Relaxed structures: SbGaSe2Te

In SbGaSe2Te, every Sb atom was replaced by In or Bi. Each began in the structure of SbGaSe2Te, and the atoms and the lattice relaxed within its symmetry.

SbGaSe2Te (P3m1), unstable to distortion according to a learned potential, relaxed in r2SCAN+D3(BJ) (VASP):
{"group": "P3m1", "cell": {"a": 3.96, "c": 28.802}, "sites": [["Ga", "1a", 0, 0, 0.7445], ["Ga", "1a", 0, 0, 0.9405], ["Ga", "1c", "2/3", "1/3", 0.0593], ["Sb", "1b", "1/3", "2/3", 0.3984], ["Sb", "1b", "1/3", "2/3", 0.6206], ["Sb", "1c", "2/3", "1/3", 0.2666], ["Se", "1a", 0, 0, 0.3323], ["Se", "1a", 0, 0, 0.5657], ["Se", "1b", "1/3", "2/3", 0.2122], ["Se", "1b", "1/3", "2/3", 0.9999], ["Se", "1c", "2/3", "1/3", 0.6847], ["Se", "1c", "2/3", "1/3", 0.9003], ["Te", "1a", 0, 0, 0.1081], ["Te", "1b", "1/3", "2/3", 0.7921], ["Te", "1c", "2/3", "1/3", 0.4621]]}

SbGaSe2Te (P3m1), unstable to distortion according to a learned potential, relaxed in rev-vdW-DF2 (VASP):
{"group": "P3m1", "cell": {"a": 4.004, "c": 28.252}, "sites": [["Ga", "1a", 0, 0, 0.7468], ["Ga", "1a", 0, 0, 0.9393], ["Ga", "1c", "2/3", "1/3", 0.0603], ["Sb", "1b", "1/3", "2/3", 0.3993], ["Sb", "1b", "1/3", "2/3", 0.6199], ["Sb", "1c", "2/3", "1/3", 0.2645], ["Se", "1a", 0, 0, 0.3317], ["Se", "1a", 0, 0, 0.563], ["Se", "1b", "1/3", "2/3", 0.2081], ["Se", "1b", "1/3", "2/3", 0.9998], ["Se", "1c", "2/3", "1/3", 0.6855], ["Se", "1c", "2/3", "1/3", 0.8971], ["Te", "1a", 0, 0, 0.111], ["Te", "1b", "1/3", "2/3", 0.7961], ["Te", "1c", "2/3", "1/3", 0.4649]]}

SbGaSe2Te (P3m1), unstable to distortion according to a learned potential, relaxed in LDA (CP2K):
{"group": "P3m1", "cell": {"a": 3.949, "c": 27.538}, "sites": [["Ga", "1a", 0, 0, 0.7469], ["Ga", "1a", 0, 0, 0.9395], ["Ga", "1c", "2/3", "1/3", 0.0597], ["Sb", "1b", "1/3", "2/3", 0.3996], ["Sb", "1b", "1/3", "2/3", 0.6198], ["Sb", "1c", "2/3", "1/3", 0.2638], ["Se", "1a", 0, 0, 0.3316], ["Se", "1a", 0, 0, 0.562], ["Se", "1b", "1/3", "2/3", 0.0001], ["Se", "1b", "1/3", "2/3", 0.2065], ["Se", "1c", "2/3", "1/3", 0.686], ["Se", "1c", "2/3", "1/3", 0.8968], ["Te", "1a", 0, 0, 0.1117], ["Te", "1b", "1/3", "2/3", 0.7971], ["Te", "1c", "2/3", "1/3", 0.4662]]}

InGaSe2Te (P3m1), unstable to distortion according to a learned potential, relaxed in rev-vdW-DF2 (VASP):
{"group": "P3m1", "cell": {"a": 3.933, "c": 28.612}, "sites": [["Ga", "1a", 0, 0, 0.7409], ["Ga", "1a", 0, 0, 0.9389], ["Ga", "1c", "2/3", "1/3", 0.0586], ["In", "1b", "1/3", "2/3", 0.3982], ["In", "1b", "1/3", "2/3", 0.6158], ["In", "1c", "2/3", "1/3", 0.2685], ["Se", "1a", 0, 0, 0.3352], ["Se", "1a", 0, 0, 0.5664], ["Se", "1b", "1/3", "2/3", 0.0007], ["Se", "1b", "1/3", "2/3", 0.2197], ["Se", "1c", "2/3", "1/3", 0.6811], ["Se", "1c", "2/3", "1/3", 0.8969], ["Te", "1a", 0, 0, 0.1129], ["Te", "1b", "1/3", "2/3", 0.7934], ["Te", "1c", "2/3", "1/3", 0.4601]]}

InGaSe2Te (P3m1), unstable to distortion according to a learned potential, relaxed in LDA (CP2K):
{"group": "P3m1", "cell": {"a": 3.878, "c": 27.852}, "sites": [["Ga", "1a", 0, 0, 0.7419], ["Ga", "1a", 0, 0, 0.9387], ["Ga", "1c", "2/3", "1/3", 0.0583], ["In", "1b", "1/3", "2/3", 0.3979], ["In", "1b", "1/3", "2/3", 0.6166], ["In", "1c", "2/3", "1/3", 0.2679], ["Se", "1a", 0, 0, 0.3347], ["Se", "1a", 0, 0, 0.5665], ["Se", "1b", "1/3", "2/3", 0.2184], ["Se", "1b", "1/3", "2/3", 0.9998], ["Se", "1c", "2/3", "1/3", 0.6822], ["Se", "1c", "2/3", "1/3", 0.8959], ["Te", "1a", 0, 0, 0.1127], ["Te", "1b", "1/3", "2/3", 0.795], ["Te", "1c", "2/3", "1/3", 0.4607]]}

BiGaSe2Te (P3m1), unstable to distortion according to a learned potential, relaxed in rev-vdW-DF2 (VASP):
{"group": "P3m1", "cell": {"a": 4.063, "c": 28.4}, "sites": [["Bi", "1b", "1/3", "2/3", 0.4002], ["Bi", "1b", "1/3", "2/3", 0.6235], ["Bi", "1c", "2/3", "1/3", 0.2608], ["Ga", "1a", 0, 0, 0.7525], ["Ga", "1a", 0, 0, 0.9374], ["Ga", "1c", "2/3", "1/3", 0.057], ["Se", "1a", 0, 0, 0.33], ["Se", "1a", 0, 0, 0.5653], ["Se", "1b", "1/3", "2/3", 0.203], ["Se", "1b", "1/3", "2/3", 0.9958], ["Se", "1c", "2/3", "1/3", 0.6924], ["Se", "1c", "2/3", "1/3", 0.8956], ["Te", "1a", 0, 0, 0.1058], ["Te", "1b", "1/3", "2/3", 0.801], ["Te", "1c", "2/3", "1/3", 0.467]]}

BiGaSe2Te (P3m1), unstable to distortion according to a learned potential, relaxed in LDA (CP2K):
{"group": "P3m1", "cell": {"a": 4.006, "c": 27.619}, "sites": [["Bi", "1b", "1/3", "2/3", 0.4007], ["Bi", "1b", "1/3", "2/3", 0.6234], ["Bi", "1c", "2/3", "1/3", 0.2601], ["Ga", "1a", 0, 0, 0.7528], ["Ga", "1a", 0, 0, 0.9374], ["Ga", "1c", "2/3", "1/3", 0.0564], ["Se", "1a", 0, 0, 0.33], ["Se", "1a", 0, 0, 0.5641], ["Se", "1b", "1/3", "2/3", 0.2012], ["Se", "1b", "1/3", "2/3", 0.9957], ["Se", "1c", "2/3", "1/3", 0.6932], ["Se", "1c", "2/3", "1/3", 0.8949], ["Te", "1a", 0, 0, 0.1064], ["Te", "1b", "1/3", "2/3", 0.8022], ["Te", "1c", "2/3", "1/3", 0.4688]]}
